Relaxed structures: GaBP2

In GaBP2, every P atom was replaced by As or Sb. Each began in the structure of GaBP2, and the atoms and the lattice relaxed within its symmetry.

GaBP2 (P-6m2), unstable to distortion according to a learned potential, relaxed in rev-vdW-DF2 (VASP):
{"group": "P-6m2", "cell": {"a": 3.619, "c": 7.279}, "sites": [["B", "1b", 0, 0, 0.5], ["Ga", "1e", "2/3", "1/3", 0], ["P", "1a", 0, 0, 0], ["P", "1d", "1/3", "2/3", 0.5]]}

GaBAs2 (P-6m2), unstable to distortion according to a learned potential, relaxed in rev-vdW-DF2 (VASP):
{"group": "P-6m2", "cell": {"a": 3.793, "c": 7.516}, "sites": [["As", "1a", 0, 0, 0], ["As", "1d", "1/3", "2/3", 0.5], ["B", "1b", 0, 0, 0.5], ["Ga", "1e", "2/3", "1/3", 0]]}

GaBSb2 (P-6m2), unstable to distortion according to a learned potential, relaxed in rev-vdW-DF2 (VASP):
{"group": "P-6m2", "cell": {"a": 4.495, "c": 5.133}, "sites": [["B", "1b", 0, 0, 0.5], ["Ga", "1e", "2/3", "1/3", 0], ["Sb", "1a", 0, 0, 0], ["Sb", "1d", "1/3", "2/3", 0.5]]}

GaBAs2 (P-6m2), held on the lattice of GaBP2, relaxed in rev-vdW-DF2 (VASP):
{"group": "P-6m2", "cell": {"a": 3.619, "c": 7.286}, "sites": [["As", "1a", 0, 0, 0], ["As", "1d", "1/3", "2/3", 0.5], ["B", "1b", 0, 0, 0.5], ["Ga", "1e", "2/3", "1/3", 0]]}
